Relaxed structures: Fe3Al

In Fe3Al, one Fe atom in 24 (next to 8 Fe) was replaced by As, Cd or Sb. All runs used one cell of 32 atoms, in which the atoms and the lattice relaxed.

As substituting for Fe (next to 8 Fe) in Fe3Al (Fm-3m), 1 in 24, spin-polarized, relaxed in PBEsol:
{"group": "Fm-3m", "cell": {"a": 11.318}, "sites": [["Al", "8c", 0.25, 0.25, 0.25], ["Al", "24e", 0, 0, 0.2557], ["As", "4a", 0, 0, 0], ["Fe", "4b", 0, 0, 0.5], ["Fe", "24d", 0, 0.25, 0.25], ["Fe", "32f", 0.1233, 0.1233, 0.1233], ["Fe", "32f", 0.1257, 0.1257, 0.3743]]}

As substituting for Fe (next to 8 Fe) in Fe3Al (Fm-3m), 1 in 24, spin-polarized, relaxed in r2SCAN (doubtful):
{"group": "Fm-3m", "cell": {"a": 11.602}, "sites": [["Al", "8c", 0.25, 0.25, 0.25], ["Al", "24e", 0, 0, 0.2574], ["As", "4a", 0, 0, 0], ["Fe", "4b", 0, 0, 0.5], ["Fe", "24d", 0, 0.25, 0.25], ["Fe", "32f", 0.1232, 0.1232, 0.1232], ["Fe", "32f", 0.1257, 0.1257, 0.3743]]}

Cd substituting for Fe (next to 8 Fe) in Fe3Al (Fm-3m), 1 in 24, spin-polarized, relaxed in PBEsol:
{"group": "Fm-3m", "cell": {"a": 11.405}, "sites": [["Al", "8c", 0.25, 0.25, 0.25], ["Al", "24e", 0, 0, 0.2539], ["Cd", "4a", 0, 0, 0], ["Fe", "4b", 0, 0, 0.5], ["Fe", "24d", 0, 0.25, 0.25], ["Fe", "32f", 0.1257, 0.1257, 0.3743], ["Fe", "32f", 0.1279, 0.1279, 0.1279]]}

Cd substituting for Fe (next to 8 Fe) in Fe3Al (Fm-3m), 1 in 24, spin-polarized, relaxed in r2SCAN (doubtful):
{"group": "Fm-3m", "cell": {"a": 11.657}, "sites": [["Al", "8c", 0.25, 0.25, 0.25], ["Al", "24e", 0, 0, 0.2534], ["Cd", "4a", 0, 0, 0], ["Fe", "4b", 0, 0, 0.5], ["Fe", "24d", 0, 0.25, 0.25], ["Fe", "32f", 0.1254, 0.1254, 0.3746], ["Fe", "32f", 0.1275, 0.1275, 0.1275]]}

Sb substituting for Fe (next to 8 Fe) in Fe3Al (Fm-3m), 1 in 24, spin-polarized, relaxed in PBEsol:
{"group": "Fm-3m", "cell": {"a": 11.381}, "sites": [["Al", "8c", 0.25, 0.25, 0.25], ["Al", "24e", 0, 0, 0.2551], ["Fe", "4b", 0, 0, 0.5], ["Fe", "24d", 0, 0.25, 0.25], ["Fe", "32f", 0.1258, 0.1258, 0.3742], ["Fe", "32f", 0.1277, 0.1277, 0.1277], ["Sb", "4a", 0, 0, 0]]}

Sb substituting for Fe (next to 8 Fe) in Fe3Al (Fm-3m), 1 in 24, spin-polarized, relaxed in r2SCAN (doubtful):
{"group": "Fm-3m", "cell": {"a": 11.667}, "sites": [["Al", "8c", 0.25, 0.25, 0.25], ["Al", "24e", 0, 0, 0.2557], ["Fe", "4b", 0, 0, 0.5], ["Fe", "24d", 0, 0.25, 0.25], ["Fe", "32f", 0.1252, 0.1252, 0.3748], ["Fe", "32f", 0.1267, 0.1267, 0.1267], ["Sb", "4a", 0, 0, 0]]}
